Relaxed structures: BaCaPt

Films of BaCaPt were cut with (001), (100) or (101) faces. Each has the bulk's composition, and bare surfaces. Indices refer to the conventional cell of the ordered crystal (P4/nmm). The in-plane lattice was held at the bulk's, and all atoms relaxed.

BaCaPt (P4/nmm), relaxed in r2SCAN:
{"group": "P4/nmm", "origin": 2, "cell": {"a": 4.812, "c": 8.116}, "sites": [["Ba", "2c", 0.25, 0.25, 0.6345], ["Ca", "2a", 0.25, 0.75, 0], ["Pt", "2c", 0.25, 0.25, 0.2199]]}

BaCaPt (P4/nmm), relaxed in PBEsol:
{"group": "P4/nmm", "origin": 2, "cell": {"a": 4.724, "c": 8.027}, "sites": [["Ba", "2c", 0.25, 0.25, 0.6343], ["Ca", "2a", 0.25, 0.75, 0], ["Pt", "2c", 0.25, 0.25, 0.2242]]}

BaCaPt (P4/nmm), relaxed in r2SCAN+SOC:
{"group": "P4/nmm", "origin": 2, "cell": {"a": 4.805, "c": 8.087}, "sites": [["Ba", "2c", 0.25, 0.25, 0.6345], ["Ca", "2a", 0.25, 0.75, 0], ["Pt", "2c", 0.25, 0.25, 0.2206]]}

The (001) surface of BaCaPt (P4/nmm), 16.1 Å film, relaxed in r2SCAN:
12
Lattice="4.8091 0 0 0 4.8091 0 0 0 26.901" pbc="T T F"
Ba 0 2.405 6.294
Pt 2.405 0 7.704
Ca 0 0 9.369
Ca 2.405 2.405 9.369
Pt 0 2.405 11.222
Ba 2.405 0 12.333
Ba 0 2.405 14.568
Pt 2.405 0 15.679
Ca 0 0 17.532
Ca 2.405 2.405 17.532
Pt 0 2.405 19.197
Ba 2.405 0 20.607

The (001) surface of BaCaPt (P4/nmm), 16.1 Å film, relaxed in PBEsol:
12
Lattice="4.7243 0 0 0 4.7243 0 0 0 26.901" pbc="T T F"
Ba 0 2.362 6.394
Pt 2.362 0 7.733
Ca 0 0 9.42
Ca 2.362 2.362 9.42
Pt 0 2.362 11.278
Ba 2.362 0 12.349
Ba 0 2.362 14.552
Pt 2.362 0 15.623
Ca 0 0 17.481
Ca 2.362 2.362 17.481
Pt 0 2.362 19.168
Ba 2.362 0 20.507

The (001) surface of BaCaPt (P4/nmm), 16.1 Å film, relaxed in r2SCAN+SOC:
12
Lattice="4.8036 0 0 0 4.8036 0 0 0 26.901" pbc="T T F"
Ba 0 2.402 6.319
Pt 2.402 0 7.712
Ca 0 0 9.385
Ca 2.402 2.402 9.385
Pt 0 2.402 11.231
Ba 2.402 0 12.34
Ba 0 2.402 14.561
Pt 2.402 0 15.67
Ca 0 0 17.516
Ca 2.402 2.402 17.516
Pt 0 2.402 19.189
Ba 2.402 0 20.582

The (100) surface of BaCaPt (P4/nmm), 11.8 Å film, relaxed in r2SCAN:
15
Lattice="4.8091 0 0 0 8.1231 0 0 0 22.4476" pbc="T T F"
Ca 0 7.3 5.871
Ba 2.405 3.115 6.486
Pt 2.405 6.106 6.95
Ca 2.405 0.177 8.688
Pt 0 2.006 8.795
Ba 0 5.293 9.004
Ca 0 0.285 11.224
Ba 2.405 3.093 11.224
Pt 2.405 6.64 11.224
Ba 0 5.293 13.443
Pt 0 2.006 13.653
Ca 2.405 0.177 13.759
Pt 2.405 6.106 15.498
Ba 2.405 3.115 15.962
Ca 0 7.3 16.577

The (100) surface of BaCaPt (P4/nmm), 11.8 Å film, relaxed in PBEsol:
15
Lattice="4.7243 0 0 0 8.0274 0 0 0 22.4476" pbc="T T F"
Ca 0 7.392 6.093
Ba 2.362 3.07 6.595
Pt 2.362 6.033 7.025
Ca 2.362 0.15 8.77
Pt 0 1.937 8.752
Ba 0 5.202 9.042
Ca 0 0.242 11.224
Ba 2.362 3.049 11.224
Pt 2.362 6.465 11.224
Ba 0 5.202 13.406
Ca 2.362 0.15 13.678
Pt 0 1.937 13.695
Pt 2.362 6.033 15.423
Ba 2.362 3.07 15.852
Ca 0 7.392 16.354

The (100) surface of BaCaPt (P4/nmm), 11.8 Å film, relaxed in r2SCAN+SOC:
15
Lattice="4.8036 0 0 0 8.092 0 0 0 22.4476" pbc="T T F"
Ca 0 7.382 5.959
Ba 2.402 3.097 6.499
Pt 2.402 6.092 6.943
Ca 2.402 0.16 8.716
Pt 0 1.953 8.744
Ba 0 5.252 9
Ca 0 0.265 11.224
Ba 2.402 3.077 11.224
Pt 2.402 6.574 11.224
Ba 0 5.252 13.448
Ca 2.402 0.16 13.731
Pt 0 1.953 13.703
Pt 2.402 6.092 15.505
Ba 2.402 3.097 15.948
Ca 0 7.382 16.489

The (101) surface of BaCaPt (P4/nmm), 12.2 Å film, relaxed in r2SCAN:
18
Lattice="9.4399 0 0 0 4.8091 0 0 0 25.0041" pbc="T T F"
Pt 6.517 0 6.575
Ca 8.22 2.405 6.94
Ba 4.499 2.405 7.16
Ba 1.226 0 9.155
Ca 6.87 0 9.256
Pt 8.555 2.405 10.054
Pt 4.123 0 10.766
Ca 5.71 2.405 11.332
Ba 2.096 2.405 12.147
Ba 8.289 0 12.857
Ca 4.675 0 13.672
Pt 6.262 2.405 14.238
Pt 1.83 0 14.95
Ca 3.515 2.405 15.748
Ba 9.159 2.405 15.849
Ba 5.886 0 17.844
Ca 2.165 0 18.064
Pt 3.868 2.405 18.429

The (101) surface of BaCaPt (P4/nmm), 12.2 Å film, relaxed in PBEsol:
18
Lattice="9.3144 0 0 0 4.7243 0 0 0 25.0041" pbc="T T F"
Pt 6.316 0 6.77
Ca 7.994 2.362 7.013
Ba 4.362 2.362 7.607
Ba 1.141 0 9.171
Ca 6.825 0 9.389
Pt 8.488 2.362 10.161
Pt 4.069 0 10.679
Ca 5.673 2.362 11.414
Ba 2.028 2.362 12.094
Ba 8.219 0 12.91
Ca 4.573 0 13.59
Pt 6.177 2.362 14.325
Pt 1.759 0 14.843
Ca 3.422 2.362 15.616
Ba 9.106 2.362 15.834
Ba 5.885 0 17.397
Ca 2.253 0 17.991
Pt 3.931 2.362 18.234

The (101) surface of BaCaPt (P4/nmm), 12.2 Å film, relaxed in r2SCAN+SOC:
18
Lattice="9.4102 0 0 0 4.8036 0 0 0 25.0041" pbc="T T F"
Pt 6.501 0 6.595
Ca 8.195 2.402 6.946
Ba 4.487 2.402 7.202
Ba 1.222 0 9.154
Ca 6.864 0 9.275
Pt 8.547 2.402 10.07
Pt 4.115 0 10.749
Ca 5.701 2.402 11.343
Ba 2.084 2.402 12.134
Ba 8.268 0 12.87
Ca 4.651 0 13.661
Pt 6.237 2.402 14.255
Pt 1.805 0 14.934
Ca 3.488 2.402 15.729
Ba 9.131 2.402 15.85
Ba 5.865 0 17.802
Ca 2.157 0 18.058
Pt 3.851 2.402 18.409
